ZnTiCl6 (R-3)

The starting structure is that of CaPtF6 (R-3), with F replaced by Cl and Pt replaced by Ti and Ca replaced by Zn.

Structure relaxed by PBEsol in the program VASP. Also run on that structure: the hybrid PBEsol0 (VASP) and r2SCAN (VASP). Relaxed separately: the machine-learned potential PET-MAD-S 1.6.

Computing times, on virtual CPUs of a shared server
Method | k-points | One run
PBEsol (VASP) | 6×6×6 | 2.7 min on 1 CPU
r2SCAN (VASP) | 6×6×6 | 5.5 min on 4 CPUs
PBEsol0 (VASP) | 3×3×3 | 7.7 min on 2 CPUs
PET-MAD-S 1.6 | n/a | under 1 s on 1 CPU
One run is the wall time to compute the 8-atom cell from scratch, at fixed geometry with those k-points, plus any analysis of its bands, orbitals and charges, which differs between methods.

A machine-learned potential finds that this structure, once disturbed, distorts and gains at least 86 meV per atom. The PBEsol0 k-mesh misses a band edge, which was reached by a step of 0.14 eV along the PBEsol bands.

The crystal is trigonal (R-3). Its primitive cell in extended XYZ format, in Å:
8
Lattice="3.0024 1.7334 5.4281 -3.0024 1.7334 5.4281 0 -3.4669 5.4281" pbc="T T T"
Cl 1.084 1.697 6.76
Cl 0.928 -1.787 6.76
Cl 2.012 -0.09 9.524
Cl -0.928 1.787 9.524
Cl -1.084 -1.697 9.524
Cl -2.012 0.09 6.76
Ti 0 0 0
Zn 0 0 8.142

Ti has 6 Cl at 2.34 Å; Zn has 6 Cl at 2.44 Å.

Property | Method and value
Band gap (eV) | PBEsol gives 1.73, PBEsol0 gives 3.62, r2SCAN gives 2.08
Formation energy (eV/atom) | PBEsol gives −1.358, PET-MAD-S 1.6 gives −1.564
Volume per atom (Å³) | PBEsol gives 21.19, PET-MAD-S 1.6 gives 21.88
Bulk modulus (GPa) | PET-MAD-S 1.6 gives 33
Harmonic-mean electron mass (m_e) | PBEsol gives 1.555
Harmonic-mean hole mass (m_e) | PBEsol gives 1.01

In PBEsol the gap is indirect; the valence edge is mainly Cl p; the conduction edge is mainly Ti d.

At 0 K, PET-MAD-S 1.6 finds no imaginary vibration in a supercell of 64 atoms.